Relaxed structures: Ba2ZrTiO6

A uniaxial stress strained Ba2ZrTiO6 along [001]. Positive strain is tensile. The atoms and the rest of the lattice relaxed, so that the only stress is the imposed one.

Ba2ZrTiO6 (P4/mmm), -1.6% uniaxial strain along [001], relaxed in PBE (Quantum ESPRESSO):
{"group": "P4/mmm", "cell": {"a": 5.846, "c": 4.088}, "sites": [["Ba", "2e", 0, 0.5, 0.5], ["O", "1b", 0, 0, 0.5], ["O", "1d", 0.5, 0.5, 0.5], ["O", "4j", 0.2577, 0.2577, 0], ["Ti", "1c", 0.5, 0.5, 0], ["Zr", "1a", 0, 0, 0]]}

Ba2ZrTiO6 (P4/mmm), -0.8% uniaxial strain along [001], relaxed in PBE (Quantum ESPRESSO):
{"group": "P4/mmm", "cell": {"a": 5.834, "c": 4.121}, "sites": [["Ba", "2e", 0, 0.5, 0.5], ["O", "1b", 0, 0, 0.5], ["O", "1d", 0.5, 0.5, 0.5], ["O", "4j", 0.2577, 0.2577, 0], ["Ti", "1c", 0.5, 0.5, 0], ["Zr", "1a", 0, 0, 0]]}

Ba2ZrTiO6 (P4/mmm), +0.8% uniaxial strain along [001], relaxed in PBE (Quantum ESPRESSO):
{"group": "P4/mmm", "cell": {"a": 5.812, "c": 4.188}, "sites": [["Ba", "2e", 0, 0.5, 0.5], ["O", "1b", 0, 0, 0.5], ["O", "1d", 0.5, 0.5, 0.5], ["O", "4j", 0.2578, 0.2578, 0], ["Ti", "1c", 0.5, 0.5, 0], ["Zr", "1a", 0, 0, 0]]}

Ba2ZrTiO6 (P4/mmm), +1.6% uniaxial strain along [001], relaxed in PBE (Quantum ESPRESSO):
{"group": "P4/mmm", "cell": {"a": 5.801, "c": 4.221}, "sites": [["Ba", "2e", 0, 0.5, 0.5], ["O", "1b", 0, 0, 0.5], ["O", "1d", 0.5, 0.5, 0.5], ["O", "4j", 0.2578, 0.2578, 0], ["Ti", "1c", 0.5, 0.5, 0], ["Zr", "1a", 0, 0, 0]]}

Ba2ZrTiO6 (P4/mmm), +1.6% uniaxial strain along [001], other dimensions held, relaxed in PBE (Quantum ESPRESSO):
{"group": "P4/mmm", "cell": {"a": 5.823, "c": 4.221}, "sites": [["Ba", "2e", 0, 0.5, 0.5], ["O", "1b", 0, 0, 0.5], ["O", "1d", 0.5, 0.5, 0.5], ["O", "4j", 0.2578, 0.2578, 0], ["Ti", "1c", 0.5, 0.5, 0], ["Zr", "1a", 0, 0, 0]]}
